Crystal record: Ti2Sn2O7 (C2/m)

Ti2Sn2O7 was modelled from Sc2Si2O7 (C2/m) by replacing Sc by Ti, then replacing Si by Sn.

PBEsol: plane-wave DFT (our DFT code), gave the structure
HSE06: hybrid DFT (VASP), at the PBEsol geometry
MACE-MPA-0: machine-learned potential, relaxed for itself

Computing times, on virtual CPUs of a shared AMD EPYC server
Method | k-points | One run
PBEsol (our DFT code) | 6×6×7 | 64 s on 1 CPU
r2SCAN (our DFT code) | 6×6×7 | 39 s on 1 CPU
TM (VASP) | 6×6×7 | not given
HSE06 (VASP) | 6×6×6 | not given
MACE-MPA-0 | n/a | under 1 s on 1 CPU
One run is the wall time to compute the 11-atom cell from scratch, at fixed geometry with those k-points, plus any analysis of its bands, orbitals and charges, which differs between methods. HSE06 (VASP) takes its exact exchange from every second k-point along each axis.

An atom moved by 0.8 Å as the cell relaxed, so its bonds may not be those that it was built with. The cell's proportions changed by 64% as it relaxed. The HSE06 k-mesh misses a band edge, which was reached by a step of 0.17 eV along the PBEsol bands.

{"space_group": "C2/m (No. 12)", "abc_angstrom": [5.498, 8.515, 6.826], "angles": [90, 97.9, 90], "sites": [["O", "2c", 0, 0, 0.5], ["O", "4i", 0.5939, 0, 0.1737], ["O", "8j", 0.2186, 0.1813, 0.1574], ["Sn", "4i", 0.2829, 0, 0.3531], ["Ti", "4g", 0, 0.3293, 0]]}

At 0 K, PBEsol finds no imaginary vibration at the zone centre.

Property | Method and value
Band gap (eV) | PBEsol gives 0.46, HSE06 gives 1.50
Formation energy (eV/atom) | PBEsol gives −2.234, MACE-MPA-0 gives −2.331
Volume per atom (Å³) | PBEsol gives 14.39, MACE-MPA-0 gives 15.21
Bulk modulus (GPa) | PBEsol gives 96, MACE-MPA-0 gives 41

In PBEsol the gap is indirect; the valence edge is mainly O p; the conduction edge is mainly Sn s and Ti d. The hybrid HSE06 in our DFT code has no result, as its electronic state failed the program's own checks. The hybrid MN12-SX in the program VASP has no result, as it failed a test of convergence.